Monoclinic MoWS6 from first principles

MoWS6 was built from MoO3 (Pna21) by replacing O by S, then replacing 50% of the Mo by W in an ordered pattern.

Structure relaxed by r2SCAN in our DFT code. Relaxed separately: the hybrid HSE06 (our DFT code), PBEsol (our DFT code) and the machine-learned potential PET-MAD-S 1.6.

Computing times, on virtual CPUs of a shared AMD EPYC server
Method | k-points | One run
r2SCAN (our DFT code) | 8×8×8 | 1.8 min on 1 CPU
PBEsol (our DFT code) | 8×8×8 | 61 s on 1 CPU
revTPSS (VASP) | 8×8×8 | not given
SCAN+rVV10 (VASP) | 8×8×8 | not given
HSE06 (our DFT code) | 7×7×7 | 77 s on 6 CPUs
HISS (our DFT code) | 7×7×7 | 88 s on 6 CPUs
PET-MAD-S 1.6 | n/a | under 1 s on 1 CPU
PBEsol+DMFT (w2dynamics) | 8×6×6 | not given
One run is the wall time to compute the 8-atom cell from scratch, at fixed geometry with those k-points, plus any analysis of its bands, orbitals and charges, which differs between methods. DMFT's k-points and times are for primitive cells, which can have fewer atoms, and one run covers its bands and all the iterations of its loop.

The formation energy's elemental references include the S8 molecule. HSE06 tends to make a metal's bands too wide and its moments too large, so a GGA is often nearer to measurement. The density of states is a broadened average over interpolated bands, and can be 20% or more from the value at the Fermi level itself.

data_MoWS6
_symmetry_space_group_name_H-M 'C2/m'
_symmetry_Int_Tables_number 12
_cell_length_a 9.827
_cell_length_b 6.79
_cell_length_c 5.609
_cell_angle_alpha 90
_cell_angle_beta 124.45
_cell_angle_gamma 90
loop_
_atom_site_label
_atom_site_fract_x
_atom_site_fract_y
_atom_site_fract_z
S1 0.2531 0 0.0472
S2 0.1142 0.2499 0.3635
W1 0 0.5 0.5
Mo1 0 0 0

At 0 K, r2SCAN finds it unstable, with imaginary vibration at the zone centre (down to 143i cm⁻¹), though local-orbital LDA in the program SIESTA finds no imaginary vibration at the zone centre.

Property | r2SCAN | HSE06 | PBEsol | PET-MAD-S 1.6
Formation energy (eV/atom) | −0.354 | −0.195 | −0.348 | −0.394
Volume per atom (Å³) | 19.29 | 18.99 | 18.66 | 19.00
Bulk modulus (GPa) | n/a | 87 | 85 | 91
Density of states within 0.4 eV of E_F (states/eV per atom) | 0.56 | 0.45 | 0.57 | n/a
Shear modulus (GPa) | n/a | 57 | 50 | 57
Debye temperature from elasticity (K) | n/a | 410 | 385 | 410

It has no band gap in r2SCAN, and the states at the Fermi level are mainly S p, Mo d and W d. It has none in HSE06 or HISS either. Local-orbital LDA in the program SIESTA disagrees on the formation energy, giving −0.656 eV/atom. Dynamical mean-field theory (PBEsol+DMFT in w2dynamics; U = 3.2 eV and J = 0.53 eV on Mo d; a static U of 3 eV on S p) describes the paramagnet at 600 K. Such results depend on U and J, and some true Mott insulators stay metals. The paramagnet is a Fermi liquid. It has a mass enhancement of 1.1 and no large unscreened d moment.